Relaxed structures: MoSSe

In a sheet of MoSSe, one S atom in 12 was replaced by P or Cl. All runs used one cell of 36 atoms, in which the atoms and the in-plane lattice relaxed.

A sheet of MoSSe, relaxed in r2SCAN:
36
Lattice="0 11.2587 0 -9.7503 -5.6293 0 0 0 16.2605" pbc="T T F"
Se -6.5 -3.753 6.53
Se -8.125 -0.938 6.53
Se -4.875 -0.938 6.53
Se -1.625 -0.938 6.53
Se -6.5 1.876 6.53
Se -3.25 1.876 6.53
Se 0 1.876 6.53
Se -8.125 4.691 6.53
Se -4.875 4.691 6.53
Se -1.625 4.691 6.53
Se -3.25 7.506 6.53
Se 0 7.506 6.53
Mo -8.125 -4.691 8.217
Mo -6.5 -1.876 8.217
Mo -3.25 -1.876 8.217
Mo -8.125 0.938 8.217
Mo -4.875 0.938 8.217
Mo -1.625 0.938 8.217
Mo -6.5 3.753 8.217
Mo -3.25 3.753 8.217
Mo 0 3.753 8.217
Mo -4.875 6.568 8.217
Mo -1.625 6.568 8.217
Mo 0 9.382 8.217
S -6.5 -3.753 9.736
S -8.125 -0.938 9.736
S -4.875 -0.938 9.736
S -1.625 -0.938 9.736
S -6.5 1.876 9.736
S -3.25 1.876 9.736
S 0 1.876 9.736
S -8.125 4.691 9.736
S -4.875 4.691 9.736
S -1.625 4.691 9.736
S -3.25 7.506 9.736
S 0 7.506 9.736

A sheet of MoSSe, relaxed in r2SCAN+D3(BJ)-ATM:
36
Lattice="0 11.2164 0 -9.7136 -5.6082 0 0 0 16.2605" pbc="T T F"
Se -6.476 -3.739 6.528
Se -8.095 -0.935 6.528
Se -4.857 -0.935 6.528
Se -1.619 -0.935 6.528
Se -6.476 1.869 6.528
Se -3.238 1.869 6.528
Se 0 1.869 6.528
Se -8.095 4.673 6.528
Se -4.857 4.673 6.528
Se -1.619 4.673 6.528
Se -3.238 7.478 6.528
Se 0 7.478 6.528
Mo -8.095 -4.673 8.217
Mo -6.476 -1.869 8.217
Mo -3.238 -1.869 8.217
Mo -8.095 0.935 8.217
Mo -4.857 0.935 8.217
Mo -1.619 0.935 8.217
Mo -6.476 3.739 8.217
Mo -3.238 3.739 8.217
Mo 0 3.739 8.217
Mo -4.857 6.543 8.217
Mo -1.619 6.543 8.217
Mo 0 9.347 8.217
S -6.476 -3.739 9.738
S -8.095 -0.935 9.738
S -4.857 -0.935 9.738
S -1.619 -0.935 9.738
S -6.476 1.869 9.738
S -3.238 1.869 9.738
S 0 1.869 9.738
S -8.095 4.673 9.738
S -4.857 4.673 9.738
S -1.619 4.673 9.738
S -3.238 7.478 9.738
S 0 7.478 9.738

P substituting for S in a sheet of MoSSe, 1 in 12, spin-polarized, relaxed in r2SCAN:
36
Lattice="0 11.2925 0 -9.7796 -5.6463 0 0 0 16.2605" pbc="T T F"
Se -6.512 -3.753 6.532
Se -8.136 -0.94 6.532
Se -4.883 -0.937 6.533
Se -6.52 1.882 6.528
Se -3.267 1.894 6.532
Se -8.156 4.693 6.532
Se -4.896 4.709 6.533
Se -1.644 4.706 6.532
Se -3.26 7.528 6.528
Se 0 7.521 6.533
Se -1.624 10.339 6.532
Se 0 1.882 6.555
Mo -6.507 -1.875 8.223
Mo -8.143 0.941 8.215
Mo -4.893 0.947 8.215
Mo -1.651 0.929 8.228
Mo -6.523 3.758 8.215
Mo -3.272 3.771 8.223
Mo 0 3.789 8.228
Mo -8.128 6.575 8.228
Mo -4.886 6.593 8.215
Mo -1.637 6.587 8.215
Mo -3.256 9.404 8.215
Mo 0 9.396 8.223
S -8.133 -0.929 9.737
S -4.878 -0.934 9.733
S -6.52 1.882 9.733
S -3.278 1.891 9.737
P 0 1.882 9.665
S -8.148 4.685 9.737
S -4.901 4.712 9.733
S -1.647 4.717 9.737
S -6.501 7.537 9.737
S -3.26 7.528 9.733
S 0 7.515 9.733
S -1.631 10.331 9.737

P substituting for S in a sheet of MoSSe, 1 in 12, spin-polarized, relaxed in PBEsol:
36
Lattice="0 11.1283 0 -9.6374 -5.5641 0 0 0 16.2605" pbc="T T F"
Se -6.418 -3.7 6.523
Se -8.019 -0.926 6.523
Se -4.815 -0.925 6.524
Se -6.425 1.855 6.518
Se -3.219 1.864 6.523
Se -8.036 4.626 6.523
Se -4.823 4.639 6.524
Se -1.618 4.638 6.523
Se -3.212 7.419 6.518
Se 0 7.414 6.524
Se -1.601 10.19 6.523
Se 0 1.855 6.552
Mo -6.414 -1.849 8.224
Mo -8.024 0.928 8.216
Mo -4.823 0.933 8.216
Mo -1.629 0.914 8.23
Mo -6.427 3.703 8.216
Mo -3.223 3.715 8.224
Mo 0 3.736 8.23
Mo -8.008 6.478 8.23
Mo -4.814 6.497 8.216
Mo -1.613 6.493 8.216
Mo -3.21 9.267 8.216
Mo 0 9.262 8.224
S -8.014 -0.915 9.744
S -4.808 -0.921 9.74
S -6.425 1.855 9.74
S -3.231 1.863 9.744
P 0 1.855 9.683
S -8.029 4.616 9.744
S -4.83 4.643 9.74
S -1.623 4.649 9.744
S -6.406 7.427 9.744
S -3.212 7.419 9.74
S 0 7.406 9.74
S -1.608 10.18 9.744

P substituting for S in a sheet of MoSSe, 1 in 12, spin-polarized, relaxed in r2SCAN+D3(BJ)-ATM:
36
Lattice="0 11.2501 0 -9.7429 -5.625 0 0 0 16.2605" pbc="T T F"
Se -6.488 -3.739 6.53
Se -8.105 -0.937 6.53
Se -4.865 -0.934 6.531
Se -6.495 1.875 6.526
Se -3.255 1.886 6.53
Se -8.125 4.675 6.53
Se -4.878 4.691 6.531
Se -1.637 4.688 6.53
Se -3.248 7.5 6.526
Se 0 7.493 6.531
Se -1.618 10.3 6.53
Se 0 1.875 6.553
Mo -6.483 -1.868 8.223
Mo -8.112 0.938 8.215
Mo -4.875 0.943 8.215
Mo -1.645 0.925 8.227
Mo -6.499 3.744 8.215
Mo -3.26 3.757 8.223
Mo 0 3.775 8.227
Mo -8.098 6.55 8.227
Mo -4.868 6.569 8.215
Mo -1.631 6.563 8.215
Mo -3.244 9.369 8.215
Mo 0 9.361 8.223
S -8.102 -0.926 9.739
S -4.86 -0.931 9.735
S -6.495 1.875 9.735
S -3.266 1.884 9.739
P 0 1.875 9.667
S -8.118 4.668 9.739
S -4.883 4.694 9.735
S -1.64 4.699 9.739
S -6.477 7.509 9.739
S -3.248 7.5 9.735
S 0 7.487 9.735
S -1.625 10.293 9.739

Cl substituting for S in a sheet of MoSSe, 1 in 12, relaxed in r2SCAN:
36
Lattice="0 11.3136 0 -9.7979 -5.6568 0 0 0 16.2605" pbc="T T F"
Se -8.174 -0.939 6.533
Se -4.906 -0.947 6.532
Se -1.641 -0.937 6.533
Se -6.532 1.886 6.529
Se -3.265 1.876 6.533
Se -8.157 4.72 6.533
Se -4.892 4.71 6.532
Se -1.624 4.718 6.533
Se -6.533 7.533 6.533
Se -3.266 7.542 6.529
Se 0 7.551 6.532
Se 0 1.886 6.603
Mo -6.54 -1.89 8.211
Mo -3.27 -1.884 8.212
Mo -8.169 0.946 8.212
Mo -4.9 0.938 8.212
Mo -1.68 0.916 8.227
Mo -6.527 3.773 8.212
Mo -3.258 3.767 8.211
Mo 0 3.825 8.227
Mo -8.118 6.573 8.227
Mo -4.898 6.595 8.212
Mo -1.629 6.603 8.212
Mo 0 9.437 8.211
S -8.155 -0.924 9.724
S -4.907 -0.948 9.719
S -6.532 1.886 9.717
S -3.287 1.884 9.724
S -8.153 4.696 9.724
S -4.891 4.709 9.719
S -1.643 4.733 9.724
S -6.511 7.541 9.724
S -3.266 7.542 9.717
S 0 7.552 9.719
S -1.645 10.353 9.724
Cl 0 1.886 9.82

Cl substituting for S in a sheet of MoSSe, 1 in 12, relaxed in PBEsol:
36
Lattice="0 11.1245 0 -9.6341 -5.5623 0 0 0 16.2605" pbc="T T F"
Se -8.036 -0.925 6.518
Se -4.823 -0.931 6.521
Se -1.611 -0.921 6.518
Se -3.209 1.847 6.518
Se -6.423 1.854 6.518
Se -8.023 4.641 6.518
Se -4.811 4.632 6.521
Se -1.598 4.637 6.518
Se -6.425 7.409 6.518
Se -3.211 7.416 6.518
Se 0 7.423 6.521
Se 0 1.854 6.572
Mo -6.433 -1.86 8.214
Mo -3.212 -1.846 8.216
Mo -8.036 0.924 8.216
Mo -4.81 0.923 8.216
Mo -1.65 0.902 8.227
Mo -6.422 3.716 8.216
Mo -3.201 3.702 8.214
Mo 0 3.759 8.227
Mo -7.984 6.464 8.227
Mo -4.824 6.485 8.216
Mo -1.599 6.486 8.216
Mo 0 9.282 8.214
S -8.019 -0.91 9.741
S -4.826 -0.932 9.73
S -6.423 1.854 9.728
S -3.231 1.854 9.741
S -8.018 4.619 9.741
S -4.809 4.63 9.73
S -1.615 4.652 9.741
S -6.403 7.416 9.741
S -3.211 7.416 9.728
S 0 7.426 9.73
S -1.616 10.181 9.741
Cl 0 1.854 9.812

Cl substituting for S in a sheet of MoSSe, 1 in 12, relaxed in r2SCAN+D3(BJ)-ATM:
36
Lattice="0 11.269 0 -9.7593 -5.6345 0 0 0 16.2605" pbc="T T F"
Se -8.141 -0.936 6.53
Se -4.887 -0.943 6.529
Se -1.634 -0.934 6.53
Se -6.506 1.878 6.527
Se -3.252 1.869 6.53
Se -8.126 4.701 6.53
Se -4.873 4.691 6.529
Se -1.618 4.699 6.53
Se -6.507 7.504 6.53
Se -3.253 7.513 6.527
Se 0 7.521 6.529
Se 0 1.878 6.598
Mo -6.514 -1.883 8.211
Mo -3.257 -1.875 8.213
Mo -8.137 0.941 8.213
Mo -4.879 0.934 8.213
Mo -1.673 0.912 8.226
Mo -6.502 3.759 8.213
Mo -3.245 3.752 8.211
Mo 0 3.81 8.226
Mo -8.086 6.547 8.226
Mo -4.88 6.569 8.213
Mo -1.622 6.576 8.213
Mo 0 9.4 8.211
S -8.123 -0.921 9.728
S -4.888 -0.944 9.721
S -6.506 1.878 9.72
S -3.274 1.877 9.728
S -8.122 4.678 9.728
S -4.872 4.691 9.721
S -1.636 4.714 9.728
S -6.485 7.512 9.728
S -3.253 7.513 9.72
S 0 7.522 9.721
S -1.638 10.312 9.728
Cl 0 1.878 9.823
